Relaxed structures: In2O3

Films of In2O3 with (0001) faces were cut to different thicknesses. Each has the bulk's composition, and bare surfaces. The in-plane lattice was held at the bulk's, and all atoms relaxed.

The (0001) surface of In2O3 (R-3c), 4.9 Å film, relaxed in PBEsol (Quantum ESPRESSO):
10
Lattice="5.5014 0 0 -2.7507 4.7643 0 0 0 17.1491" pbc="T T F"
In 0 3.176 7.016
O 3.732 0.112 7.348
O 0.982 1.476 7.348
O 3.538 3.176 7.348
In 0 0 8.575
In 2.751 1.588 8.575
O 1.769 0.112 9.801
O 4.52 1.476 9.801
O 1.963 3.176 9.801
In 0 3.176 10.134
